Relaxed structures: LaIr3Ge2

In LaIr3Ge2, one La atom in 6 was replaced by Zr, Ba or Lu. All runs used one cell of 36 atoms, in which the atoms and the lattice relaxed.

LaIr3Ge2 (P6/mmm), relaxed in r2SCAN+SOC:
{"group": "P6/mmm", "cell": {"a": 5.67, "c": 3.811}, "sites": [["Ge", "2c", "1/3", "2/3", 0], ["Ir", "3g", 0, 0.5, 0.5], ["La", "1a", 0, 0, 0]]}

Zr substituting for La in LaIr3Ge2 (P6/mmm), 1 in 6, relaxed in PBEsol:
36
Lattice="-0.0001 7.6528 5.5905 4.8413 7.6527 -2.7951 -4.8416 7.6528 -2.7952" pbc="T T T"
Ir 0.001 13.44 -2.881
Ge -1.625 7.693 -2.805
Ge 1.624 7.692 -2.804
Ir 0 9.606 -2.792
Ge -1.62 11.513 -2.803
Ge 1.62 11.513 -2.803
Ir 0 17.229 -2.832
Ir -2.506 5.793 -1.455
Ir 2.508 5.793 -1.455
Ir -2.435 9.575 -1.414
Ir 2.436 9.575 -1.413
Ir -2.415 13.409 -1.402
Ir 2.416 13.409 -1.402
La 0.001 3.637 -0.008
La 0 7.579 -0.008
Ge -3.233 7.693 -0.016
Ge 3.234 7.692 -0.016
La 0 11.399 -0.007
Ge -3.231 11.513 -0.013
Ge 3.231 11.513 -0.013
La 0 15.234 -0.007
La 0 18.962 -0.007
Zr 0 22.531 -0.007
Ir -2.411 9.607 1.385
Ir 2.412 9.606 1.385
Ir -2.489 13.439 1.43
Ir 2.489 13.44 1.429
Ir -2.445 17.23 1.404
Ir 2.446 17.229 1.405
Ge -1.609 7.693 2.797
Ge 1.61 7.693 2.798
Ir 0.001 9.575 2.805
Ge -1.61 11.513 2.794
Ge 1.611 11.513 2.793
Ir 0 13.409 2.782
Ir 0 5.793 2.887

Ba substituting for La in LaIr3Ge2 (P6/mmm), 1 in 6, relaxed in PBEsol:
{"group": "R-3m", "cell": {"a": 9.779, "c": 22.834}, "sites": [["Ba", "3a", 0, 0, 0], ["Ge", "18f", 0, 0.3323, 0], ["Ge", "18g", 0, 0.3328, 0.5], ["Ir", "18h", 0.0007, 0.5004, 0.9176], ["Ir", "18h", 0.0064, 0.5032, 0.2491], ["Ir", "18h", 0.0071, 0.5036, 0.4176], ["La", "3b", 0, 0, 0.5], ["La", "6c", 0, 0, 0.1664], ["La", "6c", 0, 0, 0.3333]]}

Lu substituting for La in LaIr3Ge2 (P6/mmm), 1 in 6, relaxed in PBEsol:
{"group": "R-3m", "cell": {"a": 9.701, "c": 22.891}, "sites": [["Ge", "18f", 0, 0.332, 0], ["Ge", "18g", 0, 0.3334, 0.5], ["Ir", "18h", 0.0007, 0.5003, 0.0836], ["Ir", "18h", 0.0037, 0.5018, 0.7495], ["Ir", "18h", 0.0044, 0.5022, 0.5838], ["La", "3b", 0, 0, 0.5], ["La", "6c", 0, 0, 0.1656], ["La", "6c", 0, 0, 0.333], ["Lu", "3a", 0, 0, 0]]}
